Relaxed structures: Ag4Sn

Biaxial strain was applied to Ag4Sn in the (100) plane. Positive strain is tensile. Indices refer to the conventional cell of the ordered crystal (C2/m). On the cubic axes of the simpler crystal in which Ag and Sn aren't told apart, (100) is of the type {310}. The atoms and the rest of the lattice relaxed, so that the only stress is the imposed one.

Ag4Sn (C2/m), relaxed in PBEsol (our DFT code):
{"group": "C2/m", "cell": {"a": 9.165, "b": 4.196, "c": 6.473, "beta": 134.28}, "sites": [["Ag", "4i", 0.1012, 0.5, 0.7966], ["Ag", "4i", 0.1961, 0, 0.5946], ["Sn", "2a", 0, 0, 0]]}

Ag4Sn (C2/m), relaxed in HSE06 (our DFT code):
{"group": "C2/m", "cell": {"a": 9.264, "b": 4.302, "c": 6.543, "beta": 134.02}, "sites": [["Ag", "4i", 0.1031, 0.5, 0.7991], ["Ag", "4i", 0.1962, 0, 0.592], ["Sn", "2a", 0, 0, 0]]}

Ag4Sn (C2/m), +1.2% biaxial strain in the (100) plane, relaxed in r2SCAN (our DFT code):
{"group": "C2/m", "cell": {"a": 9.287, "b": 4.304, "c": 6.53, "beta": 134.56}, "sites": [["Ag", "4i", 0.1019, 0.5, 0.4057], ["Ag", "4i", 0.1955, 0, 0.7969], ["Sn", "2a", 0, 0, 0]]}

Ag4Sn (C2/m), +1.2% biaxial strain in the (100) plane, relaxed in PBEsol (our DFT code):
{"group": "C2/m", "cell": {"a": 9.193, "b": 4.245, "c": 6.451, "beta": 134.54}, "sites": [["Ag", "4i", 0.1014, 0.5, 0.4051], ["Ag", "4i", 0.1956, 0, 0.7966], ["Sn", "2a", 0, 0, 0]]}

Ag4Sn (C2/m), +1.2% biaxial strain in the (100) plane, relaxed in GAM (VASP):
{"group": "C2/m", "cell": {"a": 9.551, "b": 4.381, "c": 6.714, "beta": 134.31}, "sites": [["Ag", "4i", 0.0998, 0.5, 0.7976], ["Ag", "4i", 0.198, 0, 0.5983], ["Sn", "2a", 0, 0, 0]]}

Ag4Sn (C2/m), +1.2% biaxial strain in the (100) plane, relaxed in HSE06 (our DFT code):
{"group": "C2/m", "cell": {"a": 9.107, "b": 4.354, "c": 6.394, "beta": 132.36}, "sites": [["Ag", "4i", 0.1021, 0.5, 0.7992], ["Ag", "4i", 0.1963, 0, 0.5927], ["Sn", "2a", 0, 0, 0]]}

Ag4Sn (C2/m), +2.4% biaxial strain in the (100) plane, relaxed in r2SCAN (our DFT code):
{"group": "C2/m", "cell": {"a": 9.208, "b": 4.355, "c": 6.416, "beta": 133.35}, "sites": [["Ag", "4i", 0.1017, 0.5, 0.7979], ["Ag", "4i", 0.1956, 0, 0.5942], ["Sn", "2a", 0, 0, 0]]}

Ag4Sn (C2/m), +2.4% biaxial strain in the (100) plane, relaxed in PBEsol (our DFT code):
{"group": "C2/m", "cell": {"a": 9.107, "b": 4.296, "c": 6.34, "beta": 133.28}, "sites": [["Ag", "4i", 0.1012, 0.5, 0.7974], ["Ag", "4i", 0.1958, 0, 0.5947], ["Sn", "2a", 0, 0, 0]]}

Ag4Sn (C2/m), +2.4% biaxial strain in the (100) plane, relaxed in GAM (VASP):
{"group": "C2/m", "cell": {"a": 9.425, "b": 4.433, "c": 6.587, "beta": 132.81}, "sites": [["Ag", "4i", 0.0996, 0.5, 0.7972], ["Ag", "4i", 0.1985, 0, 0.5992], ["Sn", "2a", 0, 0, 0]]}

Ag4Sn (C2/m), +2.4% biaxial strain in the (100) plane, relaxed in HSE06 (our DFT code):
{"group": "C2/m", "cell": {"a": 9.045, "b": 4.406, "c": 6.299, "beta": 131.18}, "sites": [["Ag", "4i", 0.102, 0.5, 0.7998], ["Ag", "4i", 0.1961, 0, 0.5928], ["Sn", "2a", 0, 0, 0]]}

Ag4Sn (C2/m), +3.6% biaxial strain in the (100) plane, relaxed in r2SCAN (our DFT code):
{"group": "C2/m", "cell": {"a": 9.037, "b": 4.406, "c": 6.275, "beta": 131.48}, "sites": [["Ag", "4i", 0.1012, 0.5, 0.7972], ["Ag", "4i", 0.1962, 0, 0.5945], ["Sn", "2a", 0, 0, 0]]}

Ag4Sn (C2/m), +3.6% biaxial strain in the (100) plane, relaxed in PBEsol (our DFT code):
{"group": "C2/m", "cell": {"a": 8.929, "b": 4.346, "c": 6.199, "beta": 131.35}, "sites": [["Ag", "4i", 0.101, 0.5, 0.7966], ["Ag", "4i", 0.1967, 0, 0.5953], ["Sn", "2a", 0, 0, 0]]}

Ag4Sn (C2/m), +3.6% biaxial strain in the (100) plane, relaxed in GAM (VASP):
{"group": "C2/m", "cell": {"a": 9.282, "b": 4.485, "c": 6.456, "beta": 131.13}, "sites": [["Ag", "4i", 0.0993, 0.5, 0.7967], ["Ag", "4i", 0.1991, 0, 0.6001], ["Sn", "2a", 0, 0, 0]]}

Ag4Sn (C2/m), +3.6% biaxial strain in the (100) plane, relaxed in HSE06 (our DFT code):
{"group": "C2/m", "cell": {"a": 8.945, "b": 4.457, "c": 6.193, "beta": 129.71}, "sites": [["Ag", "4i", 0.1019, 0.5, 0.8002], ["Ag", "4i", 0.1962, 0, 0.5929], ["Sn", "2a", 0, 0, 0]]}

Ag4Sn (C2/m), +3.6% biaxial strain in the (100) plane, other dimensions held, relaxed in r2SCAN (our DFT code):
{"group": "C2/m", "cell": {"a": 9.428, "b": 4.406, "c": 6.64, "beta": 134.07}, "sites": [["Ag", "4i", 0.1022, 0.5, 0.4064], ["Ag", "4i", 0.1942, 0, 0.7953], ["Sn", "2a", 0, 0, 0]]}

Ag4Sn (C2/m), +3.6% biaxial strain in the (100) plane, other dimensions held, relaxed in PBEsol (our DFT code):
{"group": "C2/m", "cell": {"a": 9.33, "b": 4.346, "c": 6.561, "beta": 134.04}, "sites": [["Ag", "4i", 0.1013, 0.5, 0.4055], ["Ag", "4i", 0.1943, 0, 0.7948], ["Sn", "2a", 0, 0, 0]]}

Ag4Sn (C2/m), +3.6% biaxial strain in the (100) plane, other dimensions held, relaxed in GAM (VASP):
{"group": "C2/m", "cell": {"a": 9.736, "b": 4.485, "c": 6.825, "beta": 134.07}, "sites": [["Ag", "4i", 0.0991, 0.5, 0.4014], ["Ag", "4i", 0.1978, 0, 0.7967], ["Sn", "2a", 0, 0, 0]]}

Ag4Sn (C2/m), +3.6% biaxial strain in the (100) plane, other dimensions held, relaxed in HSE06 (our DFT code):
{"group": "C2/m", "cell": {"a": 9.449, "b": 4.457, "c": 6.555, "beta": 133.18}, "sites": [["Ag", "4i", 0.1029, 0.5, 0.7999], ["Ag", "4i", 0.1955, 0, 0.5912], ["Sn", "2a", 0, 0, 0]]}
